Relaxed structures: IrCoGe

Hydrostatic pressure was applied to IrCoGe. The atoms and the lattice relaxed at each pressure.

IrCoGe (P63/mmc), at 3 GPa, relaxed in PBEsol (VASP):
{"group": "P6_3/mmc", "cell": {"a": 4.021, "c": 5.345}, "sites": [["Co", "2c", "1/3", "2/3", 0.25], ["Ge", "2d", "1/3", "2/3", 0.75], ["Ir", "2a", 0, 0, 0]]}

IrCoGe (P63/mmc), at 6 GPa, relaxed in PBEsol (VASP):
{"group": "P6_3/mmc", "cell": {"a": 4.008, "c": 5.324}, "sites": [["Co", "2c", "1/3", "2/3", 0.25], ["Ge", "2d", "1/3", "2/3", 0.75], ["Ir", "2a", 0, 0, 0]]}

IrCoGe (P63/mmc), at 12 GPa, relaxed in PBEsol (VASP):
{"group": "P6_3/mmc", "cell": {"a": 3.983, "c": 5.286}, "sites": [["Co", "2c", "1/3", "2/3", 0.25], ["Ge", "2d", "1/3", "2/3", 0.75], ["Ir", "2a", 0, 0, 0]]}
